Relaxed structures: BaMoO3

Biaxial strain was applied to BaMoO3 in the (110) plane. Positive strain is tensile. Indices refer to the conventional cell of the ordered crystal (Pm-3m). The atoms and the rest of the lattice relaxed, so that the only stress is the imposed one.

BaMoO3 (Pm-3m), -2% biaxial strain in the (110) plane, relaxed in PBEsol (GPAW):
{"group": "Cmmm", "cell": {"a": 5.565, "b": 5.781, "c": 3.935}, "sites": [["Ba", "2c", 0, 0.5, 0.5], ["Mo", "2a", 0, 0, 0], ["O", "2d", 0, 0, 0.5], ["O", "4e", 0.25, 0.25, 0]]}

BaMoO3 (Pm-3m), -1% biaxial strain in the (110) plane, relaxed in PBEsol (GPAW):
{"group": "Cmmm", "cell": {"a": 5.622, "b": 5.729, "c": 3.976}, "sites": [["Ba", "2c", 0, 0.5, 0.5], ["Mo", "2a", 0, 0, 0], ["O", "2d", 0, 0, 0.5], ["O", "4e", 0.25, 0.25, 0]]}

BaMoO3 (Pm-3m), +2% biaxial strain in the (110) plane, other dimensions held, relaxed in PBEsol (GPAW):
{"group": "Cmmm", "cell": {"a": 5.679, "b": 5.793, "c": 4.096}, "sites": [["Ba", "2c", 0, 0.5, 0.5], ["Mo", "2a", 0, 0, 0], ["O", "2d", 0, 0, 0.5], ["O", "4e", 0.25, 0.25, 0]]}
